Tetragonal Ba4Sc4As3P from first principles

This crystal was built from BaScAs (P4/nmm) by replacing 25% of the As by P in an ordered pattern.

Method
r2SCAN: meta-GGA DFT (our DFT code), gave the structure
HISS: hybrid DFT (our DFT code), relaxed for itself
PBEsol: plane-wave DFT (our DFT code), relaxed for itself
MACE-MPA-0: machine-learned potential, relaxed for itself

Computing times, on virtual CPUs of a shared Intel Xeon server
Method | k-points | One run
r2SCAN (our DFT code) | 6×6×6 | 3.2 min on 2 CPUs
PBEsol (our DFT code) | 6×6×6 | 3.5 min on 1 CPU
MS-PBEl (VASP) | 6×6×6 | not given
HISS (our DFT code) | 6×6×6 | 1.8 min on 16 CPUs
MACE-MPA-0 | n/a | under 1 s on 1 CPU
One run is the wall time to compute the 12-atom cell from scratch, at fixed geometry with those k-points, plus any analysis of its bands, orbitals and charges, which differs between methods.

The formation energy's elemental references include orthorhombic P. HISS tends to make a metal's bands too wide and its moments too large, so a GGA is often nearer to measurement. HISS is a doubly range-separated hybrid on PBE, with exact exchange only at middle range. The density of states is a broadened average over interpolated bands, and can be 20% or more from the value at the Fermi level itself.

Structure
data_Ba4Sc4As3P
_symmetry_space_group_name_H-M 'I4mm'
_symmetry_Int_Tables_number 107
_cell_length_a 6.123
_cell_length_b 6.123
_cell_length_c 21.451
_cell_angle_alpha 90
_cell_angle_beta 90
_cell_angle_gamma 90
loop_
_atom_site_label
_atom_site_fract_x
_atom_site_fract_y
_atom_site_fract_z
Sc1 0.2495 0.2495 0.2489
P1 0 0 0.175
As1 0 0 0.6685
As2 0 0.5 0.3299
Ba1 0 0 0.9004
Ba2 0 0 0.4015
Ba3 0 0.5 0.0996

Properties
Property | r2SCAN | HISS | PBEsol | MACE-MPA-0
Formation energy (eV/atom) | −1.112 | n/a | −0.969 | −0.944
Volume per atom (Å³) | 33.51 | 33.21 | 31.48 | 33.69
Bulk modulus (GPa) | n/a | n/a | 24 | 35
Density of states within 0.4 eV of E_F (states/eV per atom) | 0.88 | 0.47 | 1.07 | n/a
Shear modulus (GPa) | n/a | n/a | 13 | 13
Debye temperature from elasticity (K) | n/a | n/a | 185 | 182

It has no band gap in r2SCAN. It has none in HISS either.

Stability
At 0 K, r2SCAN finds no imaginary vibration at the zone centre.